Relaxed structures: Ga2Al2As3Sb

In Ga2Al2As3Sb, every Sb atom was replaced by P or Bi. Each began in the structure of Ga2Al2As3Sb, and the atoms and the lattice relaxed within its symmetry.

Ga2Al2As3Sb (R3m), relaxed in r2SCAN (our DFT code):
{"group": "R3m", "cell": {"a": 4.094, "c": 40.19}, "sites": [["Al", "3a", 0, 0, 0.2461], ["Al", "3a", 0, 0, 0.4986], ["As", "3a", 0, 0, 0.065], ["As", "3a", 0, 0, 0.56], ["As", "3a", 0, 0, 0.8126], ["Ga", "3a", 0, 0, 0.0041], ["Ga", "3a", 0, 0, 0.7512], ["Sb", "3a", 0, 0, 0.3124]]}

Ga2Al2As3Sb (R3m), relaxed in LDA (CP2K):
{"group": "R3m", "cell": {"a": 4.058, "c": 39.808}, "sites": [["Al", "3a", 0, 0, 0.5014], ["Al", "3a", 0, 0, 0.7537], ["As", "3a", 0, 0, 0.1874], ["As", "3a", 0, 0, 0.4399], ["As", "3a", 0, 0, 0.9351], ["Ga", "3a", 0, 0, 0.2489], ["Ga", "3a", 0, 0, 0.996], ["Sb", "3a", 0, 0, 0.6876]]}

Ga2Al2As3P (R3m), relaxed in r2SCAN (our DFT code):
{"group": "R3m", "cell": {"a": 3.974, "c": 38.934}, "sites": [["Al", "3a", 0, 0, 0.2517], ["Al", "3a", 0, 0, 0.5004], ["As", "3a", 0, 0, 0.0614], ["As", "3a", 0, 0, 0.5635], ["As", "3a", 0, 0, 0.8124], ["Ga", "3a", 0, 0, 0.7494], ["Ga", "3a", 0, 0, 0.9984], ["P", "3a", 0, 0, 0.3126]]}

Ga2Al2As3P (R3m), relaxed in PBEsol (our DFT code):
{"group": "R3m", "cell": {"a": 3.969, "c": 38.892}, "sites": [["Al", "3a", 0, 0, 0.2519], ["Al", "3a", 0, 0, 0.5004], ["As", "3a", 0, 0, 0.0613], ["As", "3a", 0, 0, 0.5636], ["As", "3a", 0, 0, 0.8123], ["Ga", "3a", 0, 0, 0.7493], ["Ga", "3a", 0, 0, 0.9984], ["P", "3a", 0, 0, 0.3127]]}

Ga2Al2As3P (R3m), relaxed in LDA (CP2K):
{"group": "R3m", "cell": {"a": 3.941, "c": 38.609}, "sites": [["Al", "3a", 0, 0, 0.2518], ["Al", "3a", 0, 0, 0.5005], ["As", "3a", 0, 0, 0.0614], ["As", "3a", 0, 0, 0.5636], ["As", "3a", 0, 0, 0.8125], ["Ga", "3a", 0, 0, 0.7494], ["Ga", "3a", 0, 0, 0.9983], ["P", "3a", 0, 0, 0.3126]]}

Ga2Al2As3Bi (R3m), relaxed in PBEsol (our DFT code):
{"group": "R3m", "cell": {"a": 4.117, "c": 40.592}, "sites": [["Al", "3a", 0, 0, 0.502], ["Al", "3a", 0, 0, 0.7556], ["As", "3a", 0, 0, 0.1874], ["As", "3a", 0, 0, 0.4411], ["As", "3a", 0, 0, 0.9338], ["Bi", "3a", 0, 0, 0.6881], ["Ga", "3a", 0, 0, 0.2483], ["Ga", "3a", 0, 0, 0.9938]]}

Ga2Al2As3Bi (R3m), relaxed in LDA (CP2K):
{"group": "R3m", "cell": {"a": 4.088, "c": 40.184}, "sites": [["Al", "3a", 0, 0, 0.5019], ["Al", "3a", 0, 0, 0.7552], ["As", "3a", 0, 0, 0.1874], ["As", "3a", 0, 0, 0.4409], ["As", "3a", 0, 0, 0.934], ["Bi", "3a", 0, 0, 0.6879], ["Ga", "3a", 0, 0, 0.2484], ["Ga", "3a", 0, 0, 0.9943]]}
